CdHg2Zn2Se5 (I-4m2)

The starting structure is that of CdZn4Se5 (I-4m2), with half of the Zn replaced by Hg in one ordered arrangement.

Method
Our DFT code relaxed the cell in HSE06, with our DFT code's soft PAW datasets, plane waves to 420 eV, Gaussian smearing of 0.02 eV. A copy was also relaxed with r2SCAN (our DFT code) and the machine-learned potential PET-OMat-S.

Computing times, on virtual CPUs of a shared AMD EPYC server
Method | k-points | One run
HSE06 (our DFT code) | 6×6×6 | 3.4 min on 12 CPUs
HSE06 (VASP) | 4×4×4 | not given
r2SCAN (our DFT code) | 6×6×6 | 74 s on 2 CPUs
r2SCAN+D4 (our DFT code) | 6×6×6 | 1.9 min on 1 CPU
HISS (our DFT code) | 4×4×4 | 89 s on 4 CPUs
PET-OMat-S | n/a | under 1 s on 1 CPU
One run is the wall time to compute the 10-atom cell from scratch, at fixed geometry with those k-points, plus any analysis of its bands, orbitals and charges, which differs between methods. Semilocal runs correct the energies, forces and stresses of HSE06 (VASP) and HISS (our DFT code) for a coarse k-mesh, and a single run's time leaves them out.

Spin-orbit coupling is left out of the properties listed below, though the crystal holds Hg.

Structure
data_CdHg2Zn2Se5
_symmetry_space_group_name_H-M 'I-4m2'
_symmetry_Int_Tables_number 119
_cell_length_a 4.213
_cell_length_b 4.213
_cell_length_c 30.1
_cell_angle_alpha 90
_cell_angle_beta 90
_cell_angle_gamma 90
loop_
_atom_site_label
_atom_site_fract_x
_atom_site_fract_y
_atom_site_fract_z
Zn1 0 0 0.2948
Se1 0 0.5 0.25
Se2 0.5 0 0.1608
Se3 0 0.5 0.053
Cd1 0 0 0.5
Hg1 0 0 0.1069

Properties
Band gap (eV): HSE06 gives 0.92, r2SCAN gives 0.44
Formation energy (eV/atom): HSE06 gives −0.613, r2SCAN gives −0.574, PET-OMat-S gives −0.469
Volume per atom (Å³): HSE06 gives 26.72, r2SCAN gives 26.51, PET-OMat-S gives 27.60
Bulk modulus (GPa): PET-OMat-S gives 47
Harmonic-mean electron mass (m_e): r2SCAN gives 0.050
Harmonic-mean hole mass (m_e): r2SCAN gives 0.13

In HSE06 the gap is direct; the valence edge is mainly Se p; the conduction edge is mainly Se s and Hg s. Local-orbital LDA in the program CP2K disagrees on the band gap, giving 0.00 eV. PBEsol in our DFT code disagrees on the band gap, giving 0.00 eV.

Stability
At 0 K, PBEsol in our DFT code finds no imaginary vibration at the zone centre.